Relaxed structures: BaAg2Al2

One point defect at a time was put into BaAg2Al2: Ag vacancy; Ba vacancy. The perfect cell has 25 atoms. Its lattice was held, and the atoms relaxed.

BaAg2Al2 (I4/mmm), relaxed in PBEsol (Quantum ESPRESSO):
{"group": "I4/mmm", "cell": {"a": 4.438, "c": 11.684}, "sites": [["Ag", "4e", 0, 0, 0.3731], ["Al", "4d", 0, 0.5, 0.25], ["Ba", "2a", 0, 0, 0]]}

A neutral Ag vacancy in BaAg2Al2 (I4/mmm), 25-atom cell, relaxed in r2SCAN (VASP):
{"group": "I4", "cell": {"a": 10.022, "c": 11.905}, "sites": [["Ag", "2a", 0, 0, 0.5135], ["Ag", "8c", 0.0878, 0.7044, 0.0797], ["Ag", "8c", 0.1085, 0.6939, 0.3354], ["Al", "4b", 0, 0.5, 0.4537], ["Al", "8c", 0.0975, 0.1804, 0.9518], ["Al", "8c", 0.1098, 0.2278, 0.4461], ["Ba", "2a", 0, 0, 0.2156], ["Ba", "8c", 0.0942, 0.7109, 0.6962]]}

A neutral Ag vacancy in BaAg2Al2 (I4/mmm), 25-atom cell, relaxed in PBEsol (Quantum ESPRESSO):
{"group": "I4", "cell": {"a": 9.924, "c": 11.684}, "sites": [["Ag", "2a", 0, 0, 0.5184], ["Ag", "8c", 0.0884, 0.7043, 0.0826], ["Ag", "8c", 0.1074, 0.6937, 0.3322], ["Al", "4b", 0, 0.5, 0.4541], ["Al", "8c", 0.097, 0.1817, 0.9515], ["Al", "8c", 0.1099, 0.2262, 0.4454], ["Ba", "2a", 0, 0, 0.2155], ["Ba", "8c", 0.094, 0.7123, 0.696]]}

A neutral Ba vacancy in BaAg2Al2 (I4/mmm), 25-atom cell, relaxed in r2SCAN (VASP):
{"group": "I4/m", "cell": {"a": 10.022, "c": 11.905}, "sites": [["Ag", "4e", 0, 0, 0.3711], ["Ag", "16i", 0.0989, 0.7018, 0.1304], ["Al", "4d", 0, 0.5, 0.25], ["Al", "16i", 0.1004, 0.1983, 0.2509], ["Ba", "8h", 0.1039, 0.6966, 0.5]]}

A neutral Ba vacancy in BaAg2Al2 (I4/mmm), 25-atom cell, relaxed in PBEsol (Quantum ESPRESSO):
{"group": "I4/m", "cell": {"a": 9.924, "c": 11.684}, "sites": [["Ag", "4e", 0, 0, 0.3738], ["Ag", "16i", 0.0985, 0.7024, 0.1264], ["Al", "4d", 0, 0.5, 0.25], ["Al", "16i", 0.1008, 0.1987, 0.2506], ["Ba", "8h", 0.1025, 0.6973, 0.5]]}
